Relaxed structures: TlInN2

Shear strain was applied to TlInN2 between [001] and [010]. The strain is the decrease of the right angle between them, in hundredths of a radian. Indices refer to the conventional cell of the ordered crystal (Cm). On the hexagonal axes of the simpler crystal in which In and Tl aren't told apart, [001] is of the type <10-10> and [010] is of the type <11-20>. Only the atoms relaxed in the strained cells.

TlInN2 (Cm), +1.5% shear strain between [001] and [010], relaxed in PBEsol (GPAW):
8
Lattice="-0.027 -3.5943 0 6.2294 0.0467 0.0004 3.115 1.8204 5.8241" pbc="T T T"
In 1.017 -1.787 0.022
N 7.293 -1.732 2.195
N 4.1 0.04 2.219
Tl 5.177 -1.764 2.941
In 2.062 0.012 2.894
N 8.355 0.054 5.057
N 5.108 -1.77 5.186
Tl 7.253 -1.735 5.813

TlInN2 (Cm), +3% shear strain between [001] and [010], relaxed in PBEsol (GPAW):
8
Lattice="-0.0539 -3.5943 0 6.2294 0.0934 0.0004 3.1285 1.8437 5.8241" pbc="T T T"
In 1.004 -1.777 0.022
N 7.279 -1.668 2.195
N 4.1 0.08 2.219
Tl 5.163 -1.732 2.941
In 2.062 0.023 2.894
N 8.355 0.109 5.057
N 5.095 -1.743 5.186
Tl 7.24 -1.673 5.813

TlInN2 (Cm), +4.5% shear strain between [001] and [010], relaxed in PBEsol (GPAW):
8
Lattice="-0.0809 -3.5943 0 6.2294 0.1401 0.0004 3.142 1.8669 5.8241" pbc="T T T"
In 0.99 -1.766 0.022
N 7.264 -1.603 2.195
N 4.099 0.12 2.219
Tl 5.149 -1.699 2.942
In 2.061 0.035 2.894
N 8.356 0.164 5.057
N 5.083 -1.716 5.186
Tl 7.226 -1.611 5.812
